Relaxed structures: Fe3Co2Ni

In Fe3Co2Ni, every Fe atom was replaced by Mn, Mo, Ru or Pt. Each began in the structure of Fe3Co2Ni, and the atoms and the lattice relaxed within its symmetry.

Mo3Co2Ni (Cmmm), held on the lattice of Fe3Co2Ni, relaxed in PBEsol (VASP):
{"group": "Cmmm", "cell": {"a": 3.796, "b": 11.402, "c": 3.035}, "sites": [["Co", "4j", 0, 0.1508, 0.5], ["Mo", "2a", 0, 0, 0], ["Mo", "4i", 0, 0.3238, 0], ["Ni", "2c", 0, 0.5, 0.5]]}
